Relaxed structures: ScHfPd4Si2

In ScHfPd4Si2, one Si atom in 8 (next to 6 Pd and 3 Sc) was replaced by As or In. All runs used one cell of 32 atoms, in which the atoms and the lattice relaxed.

ScHfPd4Si2 (Amm2), relaxed in SOGGA (VASP):
{"group": "Amm2", "cell": {"a": 6.928, "b": 3.699, "c": 9.616}, "sites": [["Hf", "2b", 0.5, 0, 0.8928], ["Pd", "4c", 0.1991, 0, 0.3069], ["Pd", "4c", 0.3032, 0, 0.5862], ["Sc", "2a", 0, 0, 0.0003], ["Si", "2a", 0, 0, 0.7152], ["Si", "2b", 0.5, 0, 0.1773]]}

As substituting for Si (next to 6 Pd and 3 Sc) in ScHfPd4Si2 (Amm2), 1 in 8, relaxed in r2SCAN (VASP):
{"group": "Cmm2", "cell": {"a": 7.508, "b": 13.985, "c": 9.725}, "sites": [["As", "2a", 0, 0, 0.288], ["Hf", "4c", 0.25, 0.25, 0.6067], ["Hf", "4e", 0, 0.2511, 0.1063], ["Pd", "4e", 0, 0.1001, 0.6956], ["Pd", "4e", 0, 0.1573, 0.4183], ["Pd", "4e", 0, 0.351, 0.4151], ["Pd", "4e", 0, 0.4004, 0.6945], ["Pd", "8f", 0.2405, 0.398, 0.1893], ["Pd", "8f", 0.2485, 0.1512, 0.9115], ["Sc", "2a", 0, 0, 0.0053], ["Sc", "2b", 0, 0.5, 0.9985], ["Sc", "4d", 0.2477, 0, 0.5001], ["Si", "2b", 0, 0.5, 0.2857], ["Si", "4c", 0.25, 0.25, 0.3221], ["Si", "4d", 0.2485, 0, 0.7851], ["Si", "4e", 0, 0.2507, 0.8223]]}

As substituting for Si (next to 6 Pd and 3 Sc) in ScHfPd4Si2 (Amm2), 1 in 8, relaxed in PBEsol (VASP):
{"group": "Cmm2", "cell": {"a": 7.463, "b": 13.899, "c": 9.648}, "sites": [["As", "2a", 0, 0, 0.2863], ["Hf", "4c", 0.25, 0.25, 0.6074], ["Hf", "4e", 0, 0.2505, 0.107], ["Pd", "4e", 0, 0.0999, 0.695], ["Pd", "4e", 0, 0.1566, 0.4183], ["Pd", "4e", 0, 0.3506, 0.4155], ["Pd", "4e", 0, 0.4005, 0.6939], ["Pd", "8f", 0.241, 0.3985, 0.1894], ["Pd", "8f", 0.2487, 0.1512, 0.9122], ["Sc", "2a", 0, 0, 0.0037], ["Sc", "2b", 0, 0.5, 0.9979], ["Sc", "4d", 0.2477, 0, 0.4992], ["Si", "2b", 0, 0.5, 0.2855], ["Si", "4c", 0.25, 0.25, 0.3227], ["Si", "4d", 0.2488, 0, 0.7845], ["Si", "4e", 0, 0.2507, 0.823]]}

As substituting for Si (next to 6 Pd and 3 Sc) in ScHfPd4Si2 (Amm2), 1 in 8, relaxed in SOGGA (VASP):
{"group": "Cmm2", "cell": {"a": 7.447, "b": 13.869, "c": 9.603}, "sites": [["As", "2a", 0, 0, 0.2859], ["Hf", "4c", 0.25, 0.25, 0.608], ["Hf", "4e", 0, 0.2505, 0.1076], ["Pd", "4e", 0, 0.0998, 0.6952], ["Pd", "4e", 0, 0.1563, 0.4175], ["Pd", "4e", 0, 0.3502, 0.415], ["Pd", "4e", 0, 0.4007, 0.6942], ["Pd", "8f", 0.2416, 0.3988, 0.1901], ["Pd", "8f", 0.249, 0.1514, 0.912], ["Sc", "2a", 0, 0, 0.0027], ["Sc", "2b", 0, 0.5, 0.9975], ["Sc", "4d", 0.2479, 0, 0.4988], ["Si", "2b", 0, 0.5, 0.2852], ["Si", "4c", 0.25, 0.25, 0.3229], ["Si", "4d", 0.2489, 0, 0.7842], ["Si", "4e", 0, 0.2506, 0.8232]]}

In substituting for Si (next to 6 Pd and 3 Sc) in ScHfPd4Si2 (Amm2), 1 in 8, relaxed in r2SCAN (VASP):
{"group": "Cmm2", "cell": {"a": 7.318, "b": 14.152, "c": 9.987}, "sites": [["Hf", "4c", 0.25, 0.25, 0.6039], ["Hf", "4e", 0, 0.2386, 0.102], ["In", "2a", 0, 0, 0.2791], ["Pd", "4e", 0, 0.0992, 0.6956], ["Pd", "4e", 0, 0.159, 0.4251], ["Pd", "4e", 0, 0.3516, 0.4208], ["Pd", "4e", 0, 0.4, 0.6941], ["Pd", "8f", 0.2187, 0.3948, 0.1841], ["Pd", "8f", 0.2489, 0.3478, 0.9109], ["Sc", "2a", 0, 0, 0.9931], ["Sc", "2b", 0, 0.5, 0.0021], ["Sc", "4d", 0.2481, 0.5, 0.5112], ["Si", "2b", 0, 0.5, 0.2931], ["Si", "4c", 0.25, 0.25, 0.3217], ["Si", "4d", 0.2485, 0.5, 0.7881], ["Si", "4e", 0, 0.2494, 0.8201]]}

In substituting for Si (next to 6 Pd and 3 Sc) in ScHfPd4Si2 (Amm2), 1 in 8, relaxed in PBEsol (VASP):
{"group": "Cmm2", "cell": {"a": 7.293, "b": 14.055, "c": 9.888}, "sites": [["Hf", "4c", 0.25, 0.25, 0.6052], ["Hf", "4e", 0, 0.2381, 0.1034], ["In", "2a", 0, 0, 0.2784], ["Pd", "4e", 0, 0.0991, 0.6952], ["Pd", "4e", 0, 0.1586, 0.4253], ["Pd", "4e", 0, 0.3512, 0.4211], ["Pd", "4e", 0, 0.4001, 0.6936], ["Pd", "8f", 0.219, 0.3952, 0.1838], ["Pd", "8f", 0.2487, 0.348, 0.9114], ["Sc", "2a", 0, 0, 0.9922], ["Sc", "2b", 0, 0.5, 0.0007], ["Sc", "4d", 0.2484, 0.5, 0.5095], ["Si", "2b", 0, 0.5, 0.2931], ["Si", "4c", 0.25, 0.25, 0.3224], ["Si", "4d", 0.2485, 0.5, 0.7871], ["Si", "4e", 0, 0.2494, 0.8212]]}

In substituting for Si (next to 6 Pd and 3 Sc) in ScHfPd4Si2 (Amm2), 1 in 8, relaxed in SOGGA (VASP):
{"group": "Cmm2", "cell": {"a": 7.276, "b": 14.028, "c": 9.84}, "sites": [["Hf", "4c", 0.25, 0.25, 0.6057], ["Hf", "4e", 0, 0.2379, 0.104], ["In", "2a", 0, 0, 0.2779], ["Pd", "4e", 0, 0.099, 0.6955], ["Pd", "4e", 0, 0.1585, 0.4246], ["Pd", "4e", 0, 0.3508, 0.4208], ["Pd", "4e", 0, 0.4001, 0.6939], ["Pd", "8f", 0.2189, 0.3954, 0.1842], ["Pd", "8f", 0.2483, 0.3479, 0.9111], ["Sc", "2a", 0, 0, 0.9918], ["Sc", "2b", 0, 0.5, 0.0003], ["Sc", "4d", 0.2485, 0.5, 0.5089], ["Si", "2b", 0, 0.5, 0.2934], ["Si", "4c", 0.25, 0.25, 0.3225], ["Si", "4d", 0.2483, 0.5, 0.7869], ["Si", "4e", 0, 0.2492, 0.8214]]}
